Computed properties of Sc8AsP3Se4 (R-3m)

Sc8AsP3Se4 was derived from Sc2AsSe (R-3m) by replacing 75% of the As by P in an ordered pattern.

We optimised the atoms and lattice with plane-wave r2SCAN in our DFT code, keeping the symmetry. For comparison we relaxed it with the hybrid HSE06 (our DFT code), PBEsol (our DFT code) and the machine-learned potential SevenNet-0.

Computing times, on virtual CPUs of a shared AMD EPYC server
Method | k-points | One run
r2SCAN (our DFT code) | 6×6×6 | 1.8 min on 1 CPU
r2SCAN (VASP) | 6×6×6 | not given
PBEsol (our DFT code) | 6×6×6 | 73 s on 1 CPU
r2SCAN+D3(BJ) (our DFT code) | 6×6×6 | 74 s on 2 CPUs
HSE06 (our DFT code) | 6×6×6 | 55 s on 16 CPUs
SevenNet-0 | n/a | under 1 s on 1 CPU
One run is the wall time to compute the 16-atom cell from scratch, at fixed geometry with those k-points, plus any analysis of its bands, orbitals and charges, which differs between methods.

The formation energy's elemental references include orthorhombic P. HSE06 tends to make a metal's bands too wide and its moments too large, so a GGA is often nearer to measurement. The density of states is a broadened average over interpolated bands, and can be 20% or more from the value at the Fermi level itself.

Trigonal, R-3m (No. 166, hexagonal axes), with a = 7.617 Å, c = 18.951 Å
Sc 18h (0.1696, 0.3392, 0.0763), 6c (0, 0, 0.2582)
P 9e (0, 1/2, 0)
As 3a (0, 0, 0)
Se 3b (0, 0, 1/2), 9d (0, 1/2, 1/2)

At 0 K, PBEsol finds no imaginary vibration at the zone centre.

Formation energy (eV/atom): r2SCAN gives −1.847, HSE06 gives −1.810, PBEsol gives −1.682, SevenNet-0 gives −1.629
Volume per atom (Å³): r2SCAN gives 19.84, HSE06 gives 19.65, PBEsol gives 19.13, SevenNet-0 gives 20.12
Bulk modulus (GPa): SevenNet-0 gives 82
Density of states within 0.4 eV of E_F (states/eV per atom): r2SCAN gives 0.39, HSE06 gives 0.31, PBEsol gives 0.38

It has no band gap in r2SCAN, and the states at the Fermi level are mainly Sc d. It has none in HSE06 either.